Crystal record: Ca3RhCu (P21/m)

Ca3RhCu was modelled from Ca3PdCu (P21/m) by replacing Pd by Rh.

Method
r2SCAN: meta-GGA DFT (VASP), gave the structure
PBEsol: plane-wave DFT (VASP), relaxed for itself
PET-OMAD-S: machine-learned potential, relaxed for itself

Computing times, on virtual CPUs of a shared Intel Xeon server
Method | k-points | One run
r2SCAN (VASP) | 5×8×4 | 4.2 min on 16 CPUs
PBEsol (VASP) | 5×8×4 | 3.4 min on 4 CPUs
PET-OMAD-S | n/a | under 1 s on 1 CPU
One run is the wall time to compute the 10-atom cell from scratch, at fixed geometry with those k-points, plus any analysis of its bands, orbitals and charges, which differs between methods.

The density of states is a broadened average over interpolated bands, and can be 20% or more from the value at the Fermi level itself.

Structure
The crystal is monoclinic (P21/m). Its primitive cell in extended XYZ format, in Å:
10
Lattice="7.7545 0 -0.2013 0 4.2567 0 -3.0332 0 7.5597" pbc="T T T"
Ca 0.029 3.192 1.606
Ca 4.692 1.064 5.752
Ca -0.353 3.192 6.967
Ca 5.074 1.064 0.392
Ca 3.604 3.192 2.943
Ca 1.117 1.064 4.416
Cu -1.376 3.192 4.24
Cu 6.098 1.064 3.118
Rh 2.596 3.192 6.024
Rh 2.125 1.064 1.334

Properties
Method | Formation energy (eV/atom) | Volume per atom (Å³) | Bulk modulus (GPa) | Density of states at E_F (states/eV per atom)
r2SCAN | −0.236 | 24.69 | n/a | 0.37
PBEsol | −0.205 | 23.80 | n/a | 0.39
PET-OMAD-S | −0.204 | 23.77 | 42 | n/a

It has no band gap in r2SCAN.

Stability
At 0 K, PET-OMAD-S finds no imaginary vibration in a supercell of 20 atoms.